Relaxed structures: TiWTaC3

In TiWTaC3, one Ta atom in 5 was replaced by V, Zr or Nb. All runs used one cell of 30 atoms, in which the atoms and the lattice relaxed.

TiWTaC3 (I4mm), relaxed in PBE (GPAW):
{"group": "I4mm", "cell": {"a": 3.108, "c": 13.222}, "sites": [["C", "2a", 0, 0, 0.167], ["C", "2a", 0, 0, 0.4993], ["C", "2a", 0, 0, 0.8342], ["Ta", "2a", 0, 0, 0.6612], ["Ti", "2a", 0, 0, 0.9977], ["W", "2a", 0, 0, 0.3406]]}

V substituting for Ta in TiWTaC3 (I4mm), 1 in 5, relaxed in PBE (GPAW):
{"group": "I4", "cell": {"a": 6.92, "c": 13.16}, "sites": [["C", "2a", 0, 0, 0.2318], ["C", "2a", 0, 0, 0.5689], ["C", "2a", 0, 0, 0.8988], ["C", "8c", 0.0984, 0.6991, 0.0654], ["C", "8c", 0.0989, 0.7061, 0.7332], ["C", "8c", 0.0998, 0.7006, 0.4006], ["Ta", "8c", 0.104, 0.6978, 0.2376], ["Ti", "2a", 0, 0, 0.4008], ["Ti", "8c", 0.0992, 0.7005, 0.9014], ["V", "2a", 0, 0, 0.7473], ["W", "2a", 0, 0, 0.0583], ["W", "8c", 0.0992, 0.7053, 0.5604]]}

Zr substituting for Ta in TiWTaC3 (I4mm), 1 in 5, relaxed in PBE (GPAW):
{"group": "I4", "cell": {"a": 6.97, "c": 13.264}, "sites": [["C", "2a", 0, 0, 0.1047], ["C", "2a", 0, 0, 0.4337], ["C", "2a", 0, 0, 0.7624], ["C", "8c", 0.0998, 0.7007, 0.2658], ["C", "8c", 0.1002, 0.6999, 0.6009], ["C", "8c", 0.1005, 0.6941, 0.9324], ["Ta", "8c", 0.1009, 0.7011, 0.4389], ["Ti", "2a", 0, 0, 0.6016], ["Ti", "8c", 0.1002, 0.6998, 0.1026], ["W", "2a", 0, 0, 0.2615], ["W", "8c", 0.0974, 0.7008, 0.7595], ["Zr", "2a", 0, 0, 0.9356]]}

Nb substituting for Ta in TiWTaC3 (I4mm), 1 in 5, relaxed in PBE (GPAW):
{"group": "I4", "cell": {"a": 6.95, "c": 13.214}, "sites": [["C", "2a", 0, 0, 0.1014], ["C", "2a", 0, 0, 0.4329], ["C", "2a", 0, 0, 0.7654], ["C", "8c", 0.0993, 0.6998, 0.2658], ["C", "8c", 0.1, 0.7001, 0.6008], ["C", "8c", 0.1003, 0.6992, 0.933], ["Nb", "2a", 0, 0, 0.9397], ["Ta", "8c", 0.101, 0.6996, 0.4386], ["Ti", "2a", 0, 0, 0.6017], ["Ti", "8c", 0.1, 0.7, 0.1021], ["W", "2a", 0, 0, 0.2595], ["W", "8c", 0.0988, 0.7021, 0.7596]]}
